Relaxed structures: Sc6ZnSb2

The amount of Hf in Sc6ZnSb2 was varied, by putting it in place of one Sc atom (12-fold site) in cells of 27, 18 and 9 atoms. In each cell the atoms and the lattice relaxed.

Sc6ZnSb2 (P-62m), relaxed in PBEsol (VASP):
{"group": "P-62m", "cell": {"a": 7.696, "c": 3.836}, "sites": [["Sb", "2d", "1/3", "2/3", 0.5], ["Sc", "3f", 0, 0.6044, 0], ["Sc", "3g", 0, 0.2527, 0.5], ["Zn", "1a", 0, 0, 0]]}

Sc6ZnSb2 (P-62m), relaxed in SG4 (VASP):
{"group": "P-62m", "cell": {"a": 7.713, "c": 3.832}, "sites": [["Sb", "2d", "1/3", "2/3", 0.5], ["Sc", "3f", 0, 0.604, 0], ["Sc", "3g", 0, 0.2536, 0.5], ["Zn", "1a", 0, 0, 0]]}

Sc6ZnSb2 (P-62m), relaxed in revTPSS (VASP):
{"group": "P-62m", "cell": {"a": 7.716, "c": 3.831}, "sites": [["Sb", "2d", "1/3", "2/3", 0.5], ["Sc", "3f", 0, 0.6052, 0], ["Sc", "3g", 0, 0.2535, 0.5], ["Zn", "1a", 0, 0, 0]]}

Hf substituting for Sc (12-fold site) in Sc6ZnSb2 (P-62m), 5.56% Hf, relaxed in r2SCAN (VASP):
27
Lattice="7.7508 0.014 3.9119 -3.8632 6.6913 3.9116 -3.8875 -6.7054 3.9119" pbc="T T T"
Sc -0.998 -1.648 1.945
Sc 1.926 0.04 1.945
Hf -0.927 1.605 1.951
Sc -2.318 4.015 3.838
Sc -2.355 -4.058 3.944
Sc 1.52 -2.632 3.926
Sc -3.045 0.008 3.881
Zn 0.026 -0.045 3.916
Sc 4.692 0.011 3.944
Sc 1.516 2.641 3.881
Zn -3.84 6.65 3.896
Sc -5.787 -0.014 5.846
Sc -0.991 1.716 5.794
Sc 2.906 5.005 5.846
Sb -0.003 -4.463 5.875
Sb -3.87 -2.249 5.865
Sb 3.866 -2.229 5.875
Sc -0.976 -1.678 5.899
Sc 1.941 0.006 5.899
Sb -3.885 2.244 5.864
Sb 3.882 2.227 5.865
Sb -0.001 4.486 5.864
Sc 2.877 -4.983 5.95
Sc -3.037 0.014 7.822
Zn -0.037 0.065 7.833
Sc 1.507 2.637 7.822
Sc 1.548 -2.682 7.882

Hf substituting for Sc (12-fold site) in Sc6ZnSb2 (P-62m), 5.56% Hf, relaxed in PBEsol (VASP):
27
Lattice="7.6892 0.0127 3.8368 -3.8336 6.6399 3.8368 -3.8556 -6.6527 3.8368" pbc="T T T"
Sc -0.98 -1.636 1.909
Sc 1.907 0.031 1.909
Hf -0.924 1.601 1.91
Sc 1.515 -2.624 3.848
Sc -3.034 0.009 3.806
Zn 0.023 -0.04 3.848
Sc 1.509 2.632 3.806
Sc -2.293 3.972 3.776
Zn -3.81 6.598 3.814
Sc -2.33 -4.014 3.868
Sc 4.641 0.011 3.868
Sc -0.982 1.701 5.689
Sc 2.854 -4.943 5.833
Sb -0.008 -4.431 5.76
Sb -3.836 -2.226 5.752
Sb 3.841 -2.209 5.76
Sc -0.964 -1.665 5.792
Sc 1.924 0.002 5.792
Sb -3.856 2.224 5.752
Sb 3.845 2.209 5.752
Sb 0.002 4.451 5.752
Sc 1.546 -2.679 7.722
Sc -3.031 0.014 7.672
Zn -0.038 0.067 7.687
Sc 1.504 2.632 7.672
Sc -0.972 -1.687 9.565
Sc 1.947 -0.002 9.565

Hf substituting for Sc (12-fold site) in Sc6ZnSb2 (P-62m), 5.56% Hf, relaxed in SG4 (VASP):
27
Lattice="7.7035 0.0129 3.8356 -3.8406 6.652 3.8356 -3.8629 -6.665 3.8356" pbc="T T T"
Sc -0.984 -1.643 1.908
Sc 1.915 0.03 1.908
Hf -0.931 1.612 1.91
Sc 1.52 -2.632 3.844
Sc -3.043 0.008 3.807
Zn 0.021 -0.036 3.846
Sc 1.515 2.639 3.807
Sc -2.298 3.98 3.781
Zn -3.819 6.615 3.813
Sc -2.333 -4.018 3.864
Sc 4.647 0.012 3.864
Sc -5.748 -0.014 5.73
Sc -0.984 1.705 5.693
Sc 2.886 4.971 5.73
Sc 2.858 -4.95 5.825
Sb -0.008 -4.439 5.758
Sb -3.845 -2.233 5.751
Sb 3.848 -2.213 5.758
Sc -0.969 -1.673 5.786
Sc 1.933 0.003 5.786
Sb -3.862 2.227 5.75
Sb 3.856 2.213 5.751
Sb 0.002 4.458 5.75
Sc 1.548 -2.681 7.716
Sc -3.041 0.013 7.669
Zn -0.033 0.058 7.685
Sc 1.51 2.64 7.669

Hf substituting for Sc (12-fold site) in Sc6ZnSb2 (P-62m), 8.33% Hf, relaxed in r2SCAN (VASP):
{"group": "Amm2", "cell": {"a": 7.844, "b": 13.431, "c": 7.704}, "sites": [["Hf", "2a", 0, 0, 0.7585], ["Sb", "4d", 0, 0.1654, 0.4992], ["Sb", "4e", 0.5, 0.1681, 0.5], ["Sc", "2b", 0.5, 0, 0.7441], ["Sc", "4c", 0.2434, 0, 0.3997], ["Sc", "4d", 0, 0.1247, 0.1175], ["Sc", "4e", 0.5, 0.1253, 0.1278], ["Sc", "8f", 0.2461, 0.1961, 0.8017], ["Zn", "4c", 0.2526, 0, 0.0012]]}

Hf substituting for Sc (12-fold site) in Sc6ZnSb2 (P-62m), 8.33% Hf, relaxed in PBEsol (VASP):
{"group": "Amm2", "cell": {"a": 7.685, "b": 13.328, "c": 7.649}, "sites": [["Hf", "2a", 0, 0, 0.7572], ["Sb", "4d", 0, 0.1661, 0.499], ["Sb", "4e", 0.5, 0.1682, 0.4998], ["Sc", "2b", 0.5, 0, 0.7438], ["Sc", "4c", 0.2445, 0, 0.4018], ["Sc", "4d", 0, 0.1243, 0.1188], ["Sc", "4e", 0.5, 0.1257, 0.1278], ["Sc", "8f", 0.2462, 0.1968, 0.8005], ["Zn", "4c", 0.2534, 0, 0.0014]]}

Hf substituting for Sc (12-fold site) in Sc6ZnSb2 (P-62m), 8.33% Hf, relaxed in SG4 (VASP):
{"group": "Amm2", "cell": {"a": 7.676, "b": 13.351, "c": 7.668}, "sites": [["Hf", "2b", 0.5, 0, 0.2439], ["Sb", "4d", 0, 0.1681, 0.5002], ["Sb", "4e", 0.5, 0.166, 0.5008], ["Sc", "2a", 0, 0, 0.2565], ["Sc", "4c", 0.2552, 0, 0.5982], ["Sc", "4d", 0, 0.1261, 0.8718], ["Sc", "4e", 0.5, 0.1247, 0.8807], ["Sc", "8f", 0.2536, 0.1972, 0.1997], ["Zn", "4c", 0.2468, 0, 0.9987]]}

Hf substituting for Sc (12-fold site) in Sc6ZnSb2 (P-62m), 16.7% Hf, relaxed in r2SCAN (VASP):
9
Lattice="0 0 3.9062 7.7409 0.0418 0 -3.8343 6.6412 0" pbc="T T T"
Sc 4.701 0.055 0
Sc 1.508 2.64 0
Sc -2.277 3.944 0
Zn -3.826 6.627 0
Sc 1.909 0.039 1.953
Hf -0.946 1.638 1.953
Sb 3.874 2.246 1.953
Sb 0.024 4.451 1.953
Sc 2.918 5.05 1.953

Hf substituting for Sc (12-fold site) in Sc6ZnSb2 (P-62m), 16.7% Hf, relaxed in PBEsol (VASP):
9
Lattice="0 0 3.8352 7.6805 0.0389 0 -3.8066 6.5931 0" pbc="T T T"
Sc 4.657 0.057 0
Sc 1.496 2.628 0
Sc -2.254 3.905 0
Zn -3.797 6.577 0
Sc 1.896 0.031 1.918
Hf -0.944 1.636 1.918
Sb 3.833 2.225 1.918
Sb 0.03 4.425 1.918
Sc 2.899 5.005 1.918

Hf substituting for Sc (12-fold site) in Sc6ZnSb2 (P-62m), 16.7% Hf, relaxed in SG4 (VASP):
9
Lattice="0 0 3.8332 7.694 0.038 0 -3.8141 6.6063 0" pbc="T T T"
Sc 4.66 0.054 0
Sc 1.503 2.636 0
Sc -2.261 3.916 0
Zn -3.807 6.593 0
Sc 1.905 0.029 1.917
Hf -0.949 1.643 1.917
Sb 3.843 2.228 1.917
Sb 0.029 4.431 1.917
Sc 2.902 5.009 1.917

Hf substituting for Sc (12-fold site) in Sc6ZnSb2 (P-62m), 16.7% Hf, relaxed in revTPSS (VASP):
9
Lattice="0 0 3.8307 7.6981 0.0411 0 -3.8135 6.6051 0" pbc="T T T"
Sc 4.669 0.057 0
Sc 1.5 2.631 0
Sc -2.261 3.916 0
Zn -3.807 6.593 0
Sc 1.902 0.031 1.915
Hf -0.948 1.642 1.915
Sb 3.846 2.229 1.915
Sb 0.031 4.43 1.915
Sc 2.906 5.014 1.915
